Relaxed structures: ZrPtS4

Biaxial strain was applied to ZrPtS4 in the (100) plane. Positive strain is tensile. Indices refer to the conventional cell of the ordered crystal (P2/m). On the hexagonal axes of the simpler crystal in which Zr and Pt aren't told apart, (100) is of the type {0001}. The atoms and the rest of the lattice relaxed, so that the only stress is the imposed one.

ZrPtS4 (P2/m), -0.75% biaxial strain in the (100) plane, relaxed in r2SCAN+D3(BJ) (VASP):
{"group": "P2/m", "cell": {"a": 5.81, "b": 3.587, "c": 5.874, "beta": 92.21}, "sites": [["Pt", "1f", 0, 0.5, 0.5], ["S", "2m", 0.2409, 0, 0.6464], ["S", "2n", 0.2584, 0.5, 0.1832], ["Zr", "1a", 0, 0, 0]]}

ZrPtS4 (P2/m), -0.75% biaxial strain in the (100) plane, relaxed in rev-vdW-DF2 (VASP):
{"group": "P2/m", "cell": {"a": 5.783, "b": 3.596, "c": 5.824, "beta": 92.69}, "sites": [["Pt", "1f", 0, 0.5, 0.5], ["S", "2m", 0.2467, 0, 0.6478], ["S", "2n", 0.2644, 0.5, 0.1825], ["Zr", "1a", 0, 0, 0]]}

ZrPtS4 (P2/m), +0.75% biaxial strain in the (100) plane, relaxed in r2SCAN+D3(BJ) (VASP):
{"group": "P2/m", "cell": {"a": 5.737, "b": 3.642, "c": 5.963, "beta": 92.18}, "sites": [["Pt", "1f", 0, 0.5, 0.5], ["S", "2m", 0.2389, 0, 0.6461], ["S", "2n", 0.2569, 0.5, 0.1838], ["Zr", "1a", 0, 0, 0]]}

ZrPtS4 (P2/m), +0.75% biaxial strain in the (100) plane, relaxed in rev-vdW-DF2 (VASP):
{"group": "P2/m", "cell": {"a": 5.707, "b": 3.651, "c": 5.912, "beta": 92.6}, "sites": [["Pt", "1f", 0, 0.5, 0.5], ["S", "2m", 0.2448, 0, 0.6472], ["S", "2n", 0.2631, 0.5, 0.1827], ["Zr", "1a", 0, 0, 0]]}

ZrPtS4 (P2/m), +1.5% biaxial strain in the (100) plane, relaxed in r2SCAN+D3(BJ) (VASP):
{"group": "P2/m", "cell": {"a": 5.7, "b": 3.669, "c": 6.007, "beta": 92.17}, "sites": [["Pt", "1f", 0, 0.5, 0.5], ["S", "2m", 0.2379, 0, 0.646], ["S", "2n", 0.2561, 0.5, 0.1842], ["Zr", "1a", 0, 0, 0]]}

ZrPtS4 (P2/m), +1.5% biaxial strain in the (100) plane, relaxed in rev-vdW-DF2 (VASP):
{"group": "P2/m", "cell": {"a": 5.668, "b": 3.678, "c": 5.956, "beta": 92.56}, "sites": [["Pt", "1f", 0, 0.5, 0.5], ["S", "2m", 0.2439, 0, 0.647], ["S", "2n", 0.2624, 0.5, 0.1829], ["Zr", "1a", 0, 0, 0]]}

ZrPtS4 (P2/m), +1.5% biaxial strain in the (100) plane, other dimensions held, relaxed in r2SCAN+D3(BJ) (VASP):
{"group": "P2/m", "cell": {"a": 5.774, "b": 3.669, "c": 6.008, "beta": 92.23}, "sites": [["Pt", "1f", 0, 0.5, 0.5], ["S", "2m", 0.2354, 0, 0.6461], ["S", "2n", 0.253, 0.5, 0.1845], ["Zr", "1a", 0, 0, 0]]}

ZrPtS4 (P2/m), +1.5% biaxial strain in the (100) plane, other dimensions held, relaxed in rev-vdW-DF2 (VASP):
{"group": "P2/m", "cell": {"a": 5.745, "b": 3.678, "c": 5.956, "beta": 92.69}, "sites": [["Pt", "1f", 0, 0.5, 0.5], ["S", "2m", 0.2412, 0, 0.6474], ["S", "2n", 0.2591, 0.5, 0.1836], ["Zr", "1a", 0, 0, 0]]}
